Relaxed structures: Mg4SSe3

In Mg4SSe3, one Se atom in 12 (site 1 of 3) was replaced by Cl or Sb. All runs used one cell of 32 atoms, in which the atoms and the lattice relaxed.

Cl substituting for Se (site 1 of 3) in Mg4SSe3 (R3m), 1 in 12, relaxed in LDA (VASP):
{"group": "R3m", "cell": {"a": 8.217, "c": 40.31}, "sites": [["Cl", "3a", 0, 0, 0.5601], ["Mg", "3a", 0, 0, 0.0009], ["Mg", "3a", 0, 0, 0.2501], ["Mg", "3a", 0, 0, 0.4948], ["Mg", "3a", 0, 0, 0.7526], ["Mg", "9b", 0, 0.5, 0.753], ["Mg", "9b", 0.0001, 0.5001, 0.0014], ["Mg", "9b", 0.0012, 0.5006, 0.4966], ["Mg", "9b", 0.1713, 0.3425, 0.5829], ["S", "3a", 0, 0, 0.8129], ["S", "9b", 0.1669, 0.3338, 0.1469], ["Se", "3a", 0, 0, 0.0642], ["Se", "3a", 0, 0, 0.3128], ["Se", "9b", 0.0002, 0.5001, 0.0644], ["Se", "9b", 0.0018, 0.5009, 0.312], ["Se", "9b", 0.1678, 0.3356, 0.8933]]}

Sb substituting for Se (site 1 of 3) in Mg4SSe3 (R3m), 1 in 12, spin-polarized, relaxed in LDA (VASP):
{"group": "R3m", "cell": {"a": 8.211, "c": 40.981}, "sites": [["Mg", "3a", 0, 0, 0.2469], ["Mg", "3a", 0, 0, 0.5084], ["Mg", "3a", 0, 0, 0.7504], ["Mg", "3a", 0, 0, 0.9973], ["Mg", "9b", 0.0143, 0.5071, 0.7478], ["Mg", "9b", 0.1668, 0.3335, 0.8362], ["Mg", "9b", 0.1675, 0.3349, 0.3317], ["Mg", "9b", 0.1677, 0.3353, 0.5811], ["S", "3a", 0, 0, 0.1874], ["S", "9b", 0.1697, 0.3394, 0.5222], ["Sb", "3a", 0, 0, 0.4427], ["Se", "3a", 0, 0, 0.6879], ["Se", "3a", 0, 0, 0.9361], ["Se", "9b", 0.0001, 0.5001, 0.9361], ["Se", "9b", 0.0008, 0.5004, 0.4398], ["Se", "9b", 0.0024, 0.5012, 0.686]]}
